Relaxed structures: Hf2TiC3

Films of Hf2TiC3 with (10-10) faces were cut to different thicknesses. Each has the bulk's composition, and bare surfaces. Indices refer to the conventional cell of the ordered crystal (P-3m1). On the cubic axes of the simpler crystal in which Ti and Hf aren't told apart, (10-10) is of the type {211}. The in-plane lattice was held at the bulk's, and all atoms relaxed.

The (10-10) surface of Hf2TiC3 (P-3m1), 5.5 Å film, relaxed in r2SCAN (VASP):
12
Lattice="3.2161 0 0 0 7.8434 0 0 0 17.6118" pbc="T T F"
Hf 0 2.483 6.74
C 0 6.988 6.725
C 1.608 3.725 7.329
Ti 1.608 7.827 7.529
Hf 0 5.304 8.081
C 0 1.364 8.514
C 1.608 6.48 9.097
Hf 1.608 2.539 9.531
Ti 0 0.017 10.083
C 0 4.118 10.283
C 1.608 0.855 10.887
Hf 1.608 5.361 10.872

The (10-10) surface of Hf2TiC3 (P-3m1), 8.3 Å film, relaxed in r2SCAN (VASP):
18
Lattice="3.2161 0 0 0 7.8434 0 0 0 20.3789" pbc="T T F"
Hf 0 2.527 6.653
C 0 6.93 6.743
C 1.608 3.769 7.279
Ti 1.608 7.835 7.584
Hf 0 5.303 8.162
C 0 1.302 8.399
C 1.608 6.584 9.223
Hf 1.608 2.586 9.357
Ti 0 0 10.189
C 0 3.922 10.189
Hf 1.608 5.258 11.021
C 1.608 1.26 11.156
C 0 6.542 11.98
Hf 0 2.541 12.217
Ti 1.608 0.008 12.795
C 1.608 4.074 13.1
C 0 0.914 13.636
Hf 0 5.316 13.726

The (10-10) surface of Hf2TiC3 (P-3m1), 11.1 Å film, relaxed in r2SCAN (VASP):
24
Lattice="3.2161 0 0 0 7.8434 0 0 0 23.1459" pbc="T T F"
Hf 0 2.539 6.633
C 0 6.912 6.743
C 1.608 3.763 7.27
Ti 1.608 7.818 7.585
Hf 0 5.298 8.196
C 0 1.305 8.37
C 1.608 6.573 9.227
Hf 1.608 2.576 9.315
C 0 3.942 10.166
Ti 0 0.007 10.253
C 1.608 1.219 11.122
Hf 1.608 5.253 11.051
C 0 6.624 12.024
Hf 0 2.59 12.095
Ti 1.608 7.836 12.893
C 1.608 3.901 12.98
Hf 0 5.267 13.831
C 0 1.27 13.919
C 1.608 6.538 14.776
Hf 1.608 2.545 14.949
Ti 0 0.026 15.56
C 0 4.081 15.876
C 1.608 0.932 16.403
Hf 1.608 5.304 16.513
